Crystal record: LiScHfZrO6 (I-4)

LiScHfZrO6 was built from NaLaTi2O6 (I-42m; itself made from SrTiO3 by substitution) by replacing Ti by Hf, then replacing 50% of the Hf by Zr in an ordered pattern, then replacing Na by Li, then replacing La by Sc.

PBE: plane-wave DFT (VASP), gave the structure
SevenNet-l3i5: machine-learned potential, relaxed for itself
r2SCAN: meta-GGA DFT (VASP), at the PBE geometry

Computing times, on virtual CPUs of a shared server
Method | k-points | One run
PBE (VASP) | 7×7×7 | 2.8 min on 1 CPU
r2SCAN (VASP) | 7×7×7 | 7.1 min on 1 CPU
SevenNet-l3i5 | n/a | under 1 s on 1 CPU
One run is the wall time to compute the 10-atom cell from scratch, at fixed geometry with those k-points, plus any analysis of its bands, orbitals and charges, which differs between methods.

A machine-learned potential finds that this structure, once disturbed, distorts and gains at least 156 meV per atom.

Band gap (eV): PBE gives 3.07, r2SCAN gives 3.50
Formation energy (eV/atom): PBE gives −3.061, SevenNet-l3i5 gives −3.020
Volume per atom (Å³): PBE gives 12.55, SevenNet-l3i5 gives 12.65
Harmonic-mean hole mass (m_e): PBE gives 1.27

In PBE the gap is indirect; the valence edge is mainly O p; the conduction edge is mainly Sc d.

At 0 K, SevenNet-l3i5 finds it unstable, with imaginary vibration at the zone centre (down to 237i cm⁻¹).

The crystal is tetragonal (I-4). Its primitive cell in fractional coordinates:
a, b, c = 5.672, 5.672, 5.672 Å; α, β, γ = 121.71°, 121.71°, 87.06°
O 0.5419 0.5449 0.6689
O 0.127 0.4581 0.003
O 0.4551 0.124 0.997
O 0.876 0.873 0.3311
O 0.4992 0.9992 0.5
O 0.0008 0.5008 0.5
Li 0 0 0
Zr 0.75 0.25 0.5
Hf 0.25 0.75 0.5
Sc 0.5 0.5 0

Sc has 4 O at 2.15 Å.